Relaxed structures: Fe8B3C

In Fe8B3C, every Fe atom was replaced by Mn or Pt. Each began in the structure of Fe8B3C, and the atoms and the lattice relaxed within its symmetry.

Fe8B3C (P422), spin-polarized, relaxed in r2SCAN (our DFT code):
{"group": "P422", "cell": {"a": 5.048, "c": 4.264}, "sites": [["B", "1a", 0, 0, 0], ["B", "1c", 0.5, 0.5, 0], ["B", "1d", 0.5, 0.5, 0.5], ["C", "1b", 0, 0, 0.5], ["Fe", "8p", 0.1664, 0.3297, 0.7489]]}

Fe8B3C (P422), spin-polarized, relaxed in OFR2 (VASP):
{"group": "P422", "cell": {"a": 4.995, "c": 4.232}, "sites": [["B", "1a", 0, 0, 0], ["B", "1c", 0.5, 0.5, 0], ["B", "1d", 0.5, 0.5, 0.5], ["C", "1b", 0, 0, 0.5], ["Fe", "8p", 0.166, 0.3305, 0.7487]]}

Fe8B3C (P422), spin-polarized, relaxed in HSE06 (our DFT code):
{"group": "P422", "cell": {"a": 5.18, "c": 4.25}, "sites": [["B", "1a", 0, 0, 0], ["B", "1c", 0.5, 0.5, 0], ["B", "1d", 0.5, 0.5, 0.5], ["C", "1b", 0, 0, 0.5], ["Fe", "8p", 0.1659, 0.3284, 0.7494]]}

Mn8B3C (P422), relaxed in OFR2 (VASP):
{"group": "P422", "cell": {"a": 4.988, "c": 4.078}, "sites": [["B", "1a", 0, 0, 0], ["B", "1c", 0.5, 0.5, 0], ["B", "1d", 0.5, 0.5, 0.5], ["C", "1b", 0, 0, 0.5], ["Mn", "8p", 0.158, 0.3385, 0.7479]]}

Pt8B3C (P4/mmm), unstable to distortion according to a learned potential, relaxed in PBEsol (our DFT code):
{"group": "P4/mmm", "cell": {"a": 5.343, "c": 5.358}, "sites": [["B", "1a", 0, 0, 0], ["B", "1c", 0.5, 0.5, 0], ["B", "1d", 0.5, 0.5, 0.5], ["C", "1b", 0, 0, 0.5], ["Pt", "8r", 0.2495, 0.2495, 0.2502]]}

Pt8B3C (P4/mmm), unstable to distortion according to a learned potential, relaxed in OFR2 (VASP):
{"group": "P4/mmm", "cell": {"a": 5.357, "c": 5.382}, "sites": [["B", "1a", 0, 0, 0], ["B", "1c", 0.5, 0.5, 0], ["B", "1d", 0.5, 0.5, 0.5], ["C", "1b", 0, 0, 0.5], ["Pt", "8r", 0.2498, 0.2498, 0.2498]]}

Pt8B3C (P4/mmm), unstable to distortion according to a learned potential, relaxed in HSE06 (our DFT code):
{"group": "P4/mmm", "cell": {"a": 5.349, "c": 5.359}, "sites": [["B", "1a", 0, 0, 0], ["B", "1c", 0.5, 0.5, 0], ["B", "1d", 0.5, 0.5, 0.5], ["C", "1b", 0, 0, 0.5], ["Pt", "8r", 0.2494, 0.2494, 0.25]]}

Pt8B3C (P422), held on the lattice of Fe8B3C, relaxed in r2SCAN (our DFT code):
{"group": "P422", "cell": {"a": 5.047, "c": 4.264}, "sites": [["B", "1a", 0, 0, 0], ["B", "1c", 0.5, 0.5, 0], ["B", "1d", 0.5, 0.5, 0.5], ["C", "1b", 0, 0, 0.5], ["Pt", "8p", 0.1699, 0.3324, 0.7503]]}

Pt8B3C (P422), held on the lattice of Fe8B3C, relaxed in PBEsol (our DFT code):
{"group": "P422", "cell": {"a": 4.946, "c": 4.189}, "sites": [["B", "1a", 0, 0, 0], ["B", "1c", 0.5, 0.5, 0], ["B", "1d", 0.5, 0.5, 0.5], ["C", "1b", 0, 0, 0.5], ["Pt", "8p", 0.1694, 0.3321, 0.7502]]}

Pt8B3C (P422), held on the lattice of Fe8B3C, relaxed in OFR2 (VASP):
{"group": "P422", "cell": {"a": 4.995, "c": 4.232}, "sites": [["B", "1a", 0, 0, 0], ["B", "1c", 0.5, 0.5, 0], ["B", "1d", 0.5, 0.5, 0.5], ["C", "1b", 0, 0, 0.5], ["Pt", "8p", 0.1697, 0.3325, 0.7503]]}

Pt8B3C (P422), held on the lattice of Fe8B3C, relaxed in HSE06 (our DFT code):
{"group": "P422", "cell": {"a": 5.18, "c": 4.251}, "sites": [["B", "1a", 0, 0, 0], ["B", "1c", 0.5, 0.5, 0], ["B", "1d", 0.5, 0.5, 0.5], ["C", "1b", 0, 0, 0.5], ["Pt", "8p", 0.1687, 0.3338, 0.7502]]}
